Relaxed structures: ZrCrAlC

One point defect at a time was put into ZrCrAlC: Al vacancy (18-fold site); Zr interstitial. The perfect cell has 32 atoms. Its lattice was held, and the atoms relaxed.

ZrCrAlC (P-6m2), spin-polarized, relaxed in r2SCAN:
{"group": "P-6m2", "cell": {"a": 3.132, "c": 13.739}, "sites": [["Al", "1c", "1/3", "2/3", 0], ["Al", "1f", "2/3", "1/3", 0.5], ["C", "2g", 0, 0, 0.2215], ["Cr", "2i", "2/3", "1/3", 0.1548], ["Zr", "2h", "1/3", "2/3", 0.3235]]}

A neutral Al vacancy (18-fold site) in ZrCrAlC (P-6m2), 32-atom cell, spin-polarized, relaxed in r2SCAN:
{"group": "P-6m2", "cell": {"a": 6.264, "c": 13.739}, "sites": [["Al", "1d", "1/3", "2/3", 0.5], ["Al", "3j", 0.5048, 0.0096, 0], ["Al", "3k", 0.3286, 0.1643, 0.5], ["C", "2i", "2/3", "1/3", 0.2242], ["C", "6n", 0.167, 0.334, 0.2183], ["Cr", "2h", "1/3", "2/3", 0.1537], ["Cr", "6n", 0.3459, 0.1729, 0.1552], ["Zr", "2g", 0, 0, 0.3197], ["Zr", "6n", 0.0028, 0.5014, 0.3241]]}

A neutral Al vacancy (18-fold site) in ZrCrAlC (P-6m2), 32-atom cell, spin-polarized, relaxed in PBEsol:
{"group": "P-6m2", "cell": {"a": 6.141, "c": 13.643}, "sites": [["Al", "1d", "1/3", "2/3", 0.5], ["Al", "3j", 0.5014, 0.0029, 0], ["Al", "3k", 0.3315, 0.1657, 0.5], ["C", "2i", "2/3", "1/3", 0.2183], ["C", "6n", 0.1665, 0.3331, 0.2141], ["Cr", "2h", "1/3", "2/3", 0.1491], ["Cr", "6n", 0.3437, 0.1719, 0.1498], ["Zr", "2g", 0, 0, 0.317], ["Zr", "6n", 0.0017, 0.5009, 0.3206]]}
